Relaxed structures: KLaSn2O6

A uniaxial stress strained KLaSn2O6 along [100]. Positive strain is tensile. Indices refer to the conventional cell of the ordered crystal (P4/mmm). The atoms and the rest of the lattice relaxed, so that the only stress is the imposed one.

KLaSn2O6 (P4/mmm), unstable to distortion according to a learned potential, relaxed in vdW-DF-cx (SIESTA):
{"group": "P4/mmm", "cell": {"a": 4.086, "c": 8.294}, "sites": [["K", "1a", 0, 0, 0], ["La", "1b", 0, 0, 0.5], ["O", "1c", 0.5, 0.5, 0], ["O", "1d", 0.5, 0.5, 0.5], ["O", "4i", 0, 0.5, 0.2877], ["Sn", "2h", 0.5, 0.5, 0.2457]]}

KLaSn2O6 (P4/mmm), -2.4% uniaxial strain along [100], relaxed in r2SCAN (VASP):
{"group": "Pmmm", "cell": {"a": 3.957, "b": 4.073, "c": 8.222}, "sites": [["K", "1a", 0, 0, 0], ["La", "1c", 0, 0, 0.5], ["O", "1f", 0.5, 0.5, 0], ["O", "1h", 0.5, 0.5, 0.5], ["O", "2r", 0, 0.5, 0.2813], ["O", "2s", 0.5, 0, 0.2801], ["Sn", "2t", 0.5, 0.5, 0.2447]]}

KLaSn2O6 (P4/mmm), -2.4% uniaxial strain along [100], relaxed in PBEsol (VASP):
{"group": "Pmmm", "cell": {"a": 3.951, "b": 4.066, "c": 8.23}, "sites": [["K", "1a", 0, 0, 0], ["La", "1c", 0, 0, 0.5], ["O", "1f", 0.5, 0.5, 0], ["O", "1h", 0.5, 0.5, 0.5], ["O", "2r", 0, 0.5, 0.2849], ["O", "2s", 0.5, 0, 0.2829], ["Sn", "2t", 0.5, 0.5, 0.2452]]}

KLaSn2O6 (P4/mmm), -2.4% uniaxial strain along [100], relaxed in SCAN (VASP):
{"group": "Pmmm", "cell": {"a": 3.948, "b": 4.065, "c": 8.208}, "sites": [["K", "1a", 0, 0, 0], ["La", "1c", 0, 0, 0.5], ["O", "1f", 0.5, 0.5, 0], ["O", "1h", 0.5, 0.5, 0.5], ["O", "2r", 0, 0.5, 0.2813], ["O", "2s", 0.5, 0, 0.2801], ["Sn", "2t", 0.5, 0.5, 0.2446]]}

KLaSn2O6 (P4/mmm), -2.4% uniaxial strain along [100], relaxed in vdW-DF-cx (SIESTA):
{"group": "Pmmm", "cell": {"a": 3.988, "b": 4.104, "c": 8.346}, "sites": [["K", "1a", 0, 0, 0], ["La", "1c", 0, 0, 0.5], ["O", "1f", 0.5, 0.5, 0], ["O", "1h", 0.5, 0.5, 0.5], ["O", "2r", 0, 0.5, 0.2895], ["O", "2s", 0.5, 0, 0.2857], ["Sn", "2t", 0.5, 0.5, 0.2447]]}

KLaSn2O6 (P4/mmm), -1.2% uniaxial strain along [100], relaxed in r2SCAN (VASP):
{"group": "Pmmm", "cell": {"a": 4.006, "b": 4.064, "c": 8.194}, "sites": [["K", "1a", 0, 0, 0], ["La", "1c", 0, 0, 0.5], ["O", "1f", 0.5, 0.5, 0], ["O", "1h", 0.5, 0.5, 0.5], ["O", "2r", 0, 0.5, 0.281], ["O", "2s", 0.5, 0, 0.2807], ["Sn", "2t", 0.5, 0.5, 0.2452]]}

KLaSn2O6 (P4/mmm), -1.2% uniaxial strain along [100], relaxed in PBEsol (VASP):
{"group": "Pmmm", "cell": {"a": 3.999, "b": 4.057, "c": 8.202}, "sites": [["K", "1a", 0, 0, 0], ["La", "1c", 0, 0, 0.5], ["O", "1f", 0.5, 0.5, 0], ["O", "1h", 0.5, 0.5, 0.5], ["O", "2r", 0, 0.5, 0.2844], ["O", "2s", 0.5, 0, 0.2836], ["Sn", "2t", 0.5, 0.5, 0.2457]]}

KLaSn2O6 (P4/mmm), -1.2% uniaxial strain along [100], relaxed in SCAN (VASP):
{"group": "Pmmm", "cell": {"a": 3.997, "b": 4.055, "c": 8.179}, "sites": [["K", "1a", 0, 0, 0], ["La", "1c", 0, 0, 0.5], ["O", "1f", 0.5, 0.5, 0], ["O", "1h", 0.5, 0.5, 0.5], ["O", "2r", 0, 0.5, 0.281], ["O", "2s", 0.5, 0, 0.2806], ["Sn", "2t", 0.5, 0.5, 0.2451]]}

KLaSn2O6 (P4/mmm), -1.2% uniaxial strain along [100], relaxed in vdW-DF-cx (SIESTA):
{"group": "Pmmm", "cell": {"a": 4.037, "b": 4.095, "c": 8.319}, "sites": [["K", "1a", 0, 0, 0], ["La", "1c", 0, 0, 0.5], ["O", "1f", 0.5, 0.5, 0], ["O", "1h", 0.5, 0.5, 0.5], ["O", "2r", 0, 0.5, 0.2884], ["O", "2s", 0.5, 0, 0.2868], ["Sn", "2t", 0.5, 0.5, 0.2452]]}

KLaSn2O6 (P4/mmm), +1.2% uniaxial strain along [100], relaxed in r2SCAN (VASP):
{"group": "Pmmm", "cell": {"a": 4.045, "b": 4.103, "c": 8.143}, "sites": [["K", "1a", 0, 0, 0], ["La", "1c", 0, 0, 0.5], ["O", "1f", 0.5, 0.5, 0], ["O", "1h", 0.5, 0.5, 0.5], ["O", "2r", 0, 0.5, 0.2811], ["O", "2s", 0.5, 0, 0.2811], ["Sn", "2t", 0.5, 0.5, 0.2461]]}

KLaSn2O6 (P4/mmm), +1.2% uniaxial strain along [100], relaxed in PBEsol (VASP):
{"group": "Pmmm", "cell": {"a": 4.039, "b": 4.096, "c": 8.152}, "sites": [["K", "1a", 0, 0, 0], ["La", "1c", 0, 0, 0.5], ["O", "1f", 0.5, 0.5, 0], ["O", "1h", 0.5, 0.5, 0.5], ["O", "2r", 0, 0.5, 0.2845], ["O", "2s", 0.5, 0, 0.2841], ["Sn", "2t", 0.5, 0.5, 0.2465]]}

KLaSn2O6 (P4/mmm), +1.2% uniaxial strain along [100], relaxed in SCAN (VASP):
{"group": "Pmmm", "cell": {"a": 4.036, "b": 4.094, "c": 8.128}, "sites": [["K", "1a", 0, 0, 0], ["La", "1c", 0, 0, 0.5], ["O", "1f", 0.5, 0.5, 0], ["O", "1h", 0.5, 0.5, 0.5], ["O", "2r", 0, 0.5, 0.2811], ["O", "2s", 0.5, 0, 0.2811], ["Sn", "2t", 0.5, 0.5, 0.2459]]}

KLaSn2O6 (P4/mmm), +1.2% uniaxial strain along [100], relaxed in vdW-DF-cx (SIESTA):
{"group": "Pmmm", "cell": {"a": 4.078, "b": 4.135, "c": 8.271}, "sites": [["K", "1a", 0, 0, 0], ["La", "1c", 0, 0, 0.5], ["O", "1f", 0.5, 0.5, 0], ["O", "1h", 0.5, 0.5, 0.5], ["O", "2r", 0, 0.5, 0.2885], ["O", "2s", 0.5, 0, 0.2873], ["Sn", "2t", 0.5, 0.5, 0.2461]]}

KLaSn2O6 (P4/mmm), +2.4% uniaxial strain along [100], relaxed in r2SCAN (VASP):
{"group": "Pmmm", "cell": {"a": 4.037, "b": 4.152, "c": 8.121}, "sites": [["K", "1a", 0, 0, 0], ["La", "1c", 0, 0, 0.5], ["O", "1f", 0.5, 0.5, 0], ["O", "1h", 0.5, 0.5, 0.5], ["O", "2r", 0, 0.5, 0.2812], ["O", "2s", 0.5, 0, 0.2814], ["Sn", "2t", 0.5, 0.5, 0.2464]]}

KLaSn2O6 (P4/mmm), +2.4% uniaxial strain along [100], relaxed in PBEsol (VASP):
{"group": "Pmmm", "cell": {"a": 4.03, "b": 4.145, "c": 8.13}, "sites": [["K", "1a", 0, 0, 0], ["La", "1c", 0, 0, 0.5], ["O", "1f", 0.5, 0.5, 0], ["O", "1h", 0.5, 0.5, 0.5], ["O", "2r", 0, 0.5, 0.2847], ["O", "2s", 0.5, 0, 0.2843], ["Sn", "2t", 0.5, 0.5, 0.2469]]}

KLaSn2O6 (P4/mmm), +2.4% uniaxial strain along [100], relaxed in SCAN (VASP):
{"group": "Pmmm", "cell": {"a": 4.027, "b": 4.143, "c": 8.105}, "sites": [["K", "1a", 0, 0, 0], ["La", "1c", 0, 0, 0.5], ["O", "1f", 0.5, 0.5, 0], ["O", "1h", 0.5, 0.5, 0.5], ["O", "2r", 0, 0.5, 0.2812], ["O", "2s", 0.5, 0, 0.2813], ["Sn", "2t", 0.5, 0.5, 0.2463]]}

KLaSn2O6 (P4/mmm), +2.4% uniaxial strain along [100], relaxed in vdW-DF-cx (SIESTA):
{"group": "Pmmm", "cell": {"a": 4.07, "b": 4.184, "c": 8.249}, "sites": [["K", "1a", 0, 0, 0], ["La", "1c", 0, 0, 0.5], ["O", "1f", 0.5, 0.5, 0], ["O", "1h", 0.5, 0.5, 0.5], ["O", "2r", 0, 0.5, 0.2892], ["O", "2s", 0.5, 0, 0.287], ["Sn", "2t", 0.5, 0.5, 0.2465]]}

KLaSn2O6 (P4/mmm), +2.4% uniaxial strain along [100], other dimensions held, relaxed in r2SCAN (VASP):
{"group": "Pmmm", "cell": {"a": 4.055, "b": 4.152, "c": 8.167}, "sites": [["K", "1a", 0, 0, 0], ["La", "1c", 0, 0, 0.5], ["O", "1f", 0.5, 0.5, 0], ["O", "1h", 0.5, 0.5, 0.5], ["O", "2r", 0, 0.5, 0.2815], ["O", "2s", 0.5, 0, 0.2819], ["Sn", "2t", 0.5, 0.5, 0.2465]]}

KLaSn2O6 (P4/mmm), +2.4% uniaxial strain along [100], other dimensions held, relaxed in PBEsol (VASP):
{"group": "Pmmm", "cell": {"a": 4.048, "b": 4.145, "c": 8.176}, "sites": [["K", "1a", 0, 0, 0], ["La", "1c", 0, 0, 0.5], ["O", "1f", 0.5, 0.5, 0], ["O", "1h", 0.5, 0.5, 0.5], ["O", "2r", 0, 0.5, 0.2851], ["O", "2s", 0.5, 0, 0.2848], ["Sn", "2t", 0.5, 0.5, 0.247]]}

KLaSn2O6 (P4/mmm), +2.4% uniaxial strain along [100], other dimensions held, relaxed in SCAN (VASP):
{"group": "Pmmm", "cell": {"a": 4.045, "b": 4.143, "c": 8.153}, "sites": [["K", "1a", 0, 0, 0], ["La", "1c", 0, 0, 0.5], ["O", "1f", 0.5, 0.5, 0], ["O", "1h", 0.5, 0.5, 0.5], ["O", "2r", 0, 0.5, 0.2816], ["O", "2s", 0.5, 0, 0.2818], ["Sn", "2t", 0.5, 0.5, 0.2464]]}

KLaSn2O6 (P4/mmm), +2.4% uniaxial strain along [100], other dimensions held, relaxed in vdW-DF-cx (SIESTA):
{"group": "Pmmm", "cell": {"a": 4.086, "b": 4.184, "c": 8.295}, "sites": [["K", "1a", 0, 0, 0], ["La", "1c", 0, 0, 0.5], ["O", "1f", 0.5, 0.5, 0], ["O", "1h", 0.5, 0.5, 0.5], ["O", "2r", 0, 0.5, 0.2895], ["O", "2s", 0.5, 0, 0.2877], ["Sn", "2t", 0.5, 0.5, 0.2466]]}
